Relaxed structures: Ca4GeN4

Biaxial strain was applied to Ca4GeN4 in the (010) plane. Positive strain is tensile. Indices refer to the conventional cell of the ordered crystal (P21/c). The atoms and the rest of the lattice relaxed, so that the only stress is the imposed one.

Ca4GeN4 (P21/c), relaxed in r2SCAN:
{"group": "P2_1/c", "cell": {"a": 9.231, "b": 6.027, "c": 11.107, "beta": 116.34}, "sites": [["Ca", "4e", 0.0778, 0.7443, 0.5442], ["Ca", "4e", 0.1466, 0.1559, 0.7698], ["Ca", "4e", 0.3449, 0.5837, 0.8453], ["Ca", "4e", 0.4525, 0.5766, 0.6207], ["Ge", "4e", 0.2696, 0.1405, 0.5527], ["N", "4e", 0.0964, 0.0189, 0.3904], ["N", "4e", 0.1976, 0.1121, 0.1162], ["N", "4e", 0.3357, 0.5846, 0.1865], ["N", "4e", 0.4116, 0.2466, 0.4857]]}

Ca4GeN4 (P21/c), -3% biaxial strain in the (010) plane, relaxed in r2SCAN:
{"group": "P2_1/c", "cell": {"a": 8.955, "b": 6.124, "c": 10.774, "beta": 116.35}, "sites": [["Ca", "4e", 0.0777, 0.7443, 0.5431], ["Ca", "4e", 0.1486, 0.1512, 0.7741], ["Ca", "4e", 0.3408, 0.5799, 0.8441], ["Ca", "4e", 0.4494, 0.5739, 0.6192], ["Ge", "4e", 0.2712, 0.1395, 0.5548], ["N", "4e", 0.0945, 0.0204, 0.3885], ["N", "4e", 0.1968, 0.1126, 0.1157], ["N", "4e", 0.3358, 0.5848, 0.1886], ["N", "4e", 0.4155, 0.2455, 0.4862]]}

Ca4GeN4 (P21/c), -3% biaxial strain in the (010) plane, relaxed in PBEsol:
{"group": "P2_1/c", "cell": {"a": 8.899, "b": 6.093, "c": 10.714, "beta": 116.33}, "sites": [["Ca", "4e", 0.0774, 0.7443, 0.5426], ["Ca", "4e", 0.1483, 0.1505, 0.7751], ["Ca", "4e", 0.3391, 0.581, 0.8444], ["Ca", "4e", 0.4493, 0.5736, 0.6193], ["Ge", "4e", 0.2718, 0.1389, 0.5562], ["N", "4e", 0.0935, 0.0204, 0.3883], ["N", "4e", 0.1967, 0.1116, 0.1174], ["N", "4e", 0.3354, 0.5876, 0.1905], ["N", "4e", 0.4162, 0.2457, 0.486]]}

Ca4GeN4 (P21/c), -1.5% biaxial strain in the (010) plane, relaxed in r2SCAN:
{"group": "P2_1/c", "cell": {"a": 9.094, "b": 6.074, "c": 10.941, "beta": 116.35}, "sites": [["Ca", "4e", 0.0775, 0.7442, 0.5436], ["Ca", "4e", 0.1478, 0.1535, 0.7719], ["Ca", "4e", 0.3427, 0.582, 0.8447], ["Ca", "4e", 0.451, 0.5753, 0.62], ["Ge", "4e", 0.2704, 0.1399, 0.5537], ["N", "4e", 0.0956, 0.0194, 0.3894], ["N", "4e", 0.1973, 0.1123, 0.116], ["N", "4e", 0.3356, 0.5847, 0.1876], ["N", "4e", 0.4135, 0.2461, 0.4859]]}

Ca4GeN4 (P21/c), -1.5% biaxial strain in the (010) plane, relaxed in PBEsol:
{"group": "P2_1/c", "cell": {"a": 9.037, "b": 6.042, "c": 10.879, "beta": 116.33}, "sites": [["Ca", "4e", 0.0772, 0.7441, 0.5435], ["Ca", "4e", 0.1474, 0.1529, 0.7727], ["Ca", "4e", 0.3409, 0.5833, 0.8449], ["Ca", "4e", 0.451, 0.5752, 0.6202], ["Ge", "4e", 0.271, 0.1392, 0.5553], ["N", "4e", 0.0948, 0.0187, 0.3896], ["N", "4e", 0.1972, 0.1113, 0.1177], ["N", "4e", 0.335, 0.5876, 0.1896], ["N", "4e", 0.4142, 0.2462, 0.4858]]}

Ca4GeN4 (P21/c), +1.5% biaxial strain in the (010) plane, relaxed in r2SCAN:
{"group": "P2_1/c", "cell": {"a": 9.371, "b": 5.982, "c": 11.274, "beta": 116.35}, "sites": [["Ca", "4e", 0.0784, 0.7445, 0.5449], ["Ca", "4e", 0.1453, 0.1588, 0.7677], ["Ca", "4e", 0.3477, 0.5851, 0.8459], ["Ca", "4e", 0.4538, 0.5779, 0.6212], ["Ge", "4e", 0.2687, 0.1412, 0.5517], ["N", "4e", 0.097, 0.0186, 0.3914], ["N", "4e", 0.1976, 0.112, 0.1162], ["N", "4e", 0.3365, 0.5844, 0.1853], ["N", "4e", 0.4096, 0.247, 0.4854]]}

Ca4GeN4 (P21/c), +1.5% biaxial strain in the (010) plane, relaxed in PBEsol:
{"group": "P2_1/c", "cell": {"a": 9.312, "b": 5.948, "c": 11.211, "beta": 116.33}, "sites": [["Ca", "4e", 0.078, 0.7444, 0.5447], ["Ca", "4e", 0.1451, 0.1578, 0.7684], ["Ca", "4e", 0.3453, 0.5867, 0.846], ["Ca", "4e", 0.4541, 0.578, 0.6216], ["Ge", "4e", 0.2693, 0.1405, 0.5531], ["N", "4e", 0.0963, 0.0179, 0.3912], ["N", "4e", 0.1975, 0.111, 0.1178], ["N", "4e", 0.3355, 0.5872, 0.1873], ["N", "4e", 0.4106, 0.2472, 0.4854]]}

Ca4GeN4 (P21/c), +3% biaxial strain in the (010) plane, relaxed in r2SCAN:
{"group": "P2_1/c", "cell": {"a": 9.509, "b": 5.941, "c": 11.44, "beta": 116.35}, "sites": [["Ca", "4e", 0.0794, 0.7448, 0.5456], ["Ca", "4e", 0.1435, 0.162, 0.7657], ["Ca", "4e", 0.3513, 0.5861, 0.8465], ["Ca", "4e", 0.4551, 0.579, 0.6216], ["Ge", "4e", 0.2677, 0.142, 0.5507], ["N", "4e", 0.0971, 0.019, 0.3924], ["N", "4e", 0.1975, 0.1123, 0.1162], ["N", "4e", 0.338, 0.5842, 0.1839], ["N", "4e", 0.4076, 0.2474, 0.4851]]}

Ca4GeN4 (P21/c), +3% biaxial strain in the (010) plane, relaxed in PBEsol:
{"group": "P2_1/c", "cell": {"a": 9.449, "b": 5.906, "c": 11.376, "beta": 116.33}, "sites": [["Ca", "4e", 0.0791, 0.7447, 0.5456], ["Ca", "4e", 0.1432, 0.1608, 0.7663], ["Ca", "4e", 0.3485, 0.5879, 0.8466], ["Ca", "4e", 0.4556, 0.5795, 0.6221], ["Ge", "4e", 0.2683, 0.1414, 0.5522], ["N", "4e", 0.0966, 0.0181, 0.3925], ["N", "4e", 0.1974, 0.1113, 0.1181], ["N", "4e", 0.3367, 0.587, 0.186], ["N", "4e", 0.4087, 0.2476, 0.4853]]}

Ca4GeN4 (P21/c), +3% biaxial strain in the (010) plane, other dimensions held, relaxed in r2SCAN:
{"group": "P2_1/c", "cell": {"a": 9.509, "b": 6.027, "c": 11.44, "beta": 116.35}, "sites": [["Ca", "4e", 0.0807, 0.7453, 0.5456], ["Ca", "4e", 0.143, 0.1629, 0.7652], ["Ca", "4e", 0.3529, 0.582, 0.8475], ["Ca", "4e", 0.4555, 0.5767, 0.6216], ["Ge", "4e", 0.2671, 0.1432, 0.5503], ["N", "4e", 0.0959, 0.0224, 0.3924], ["N", "4e", 0.1978, 0.1125, 0.1161], ["N", "4e", 0.3388, 0.5826, 0.1822], ["N", "4e", 0.408, 0.2473, 0.4851]]}

Ca4GeN4 (P21/c), +3% biaxial strain in the (010) plane, other dimensions held, relaxed in PBEsol:
{"group": "P2_1/c", "cell": {"a": 9.449, "b": 5.993, "c": 11.376, "beta": 116.33}, "sites": [["Ca", "4e", 0.0803, 0.7451, 0.5455], ["Ca", "4e", 0.1428, 0.1616, 0.7658], ["Ca", "4e", 0.3499, 0.584, 0.8475], ["Ca", "4e", 0.4561, 0.577, 0.622], ["Ge", "4e", 0.2677, 0.1426, 0.5517], ["N", "4e", 0.0955, 0.0216, 0.3922], ["N", "4e", 0.1976, 0.1115, 0.1178], ["N", "4e", 0.3373, 0.5855, 0.1843], ["N", "4e", 0.4092, 0.2473, 0.4854]]}
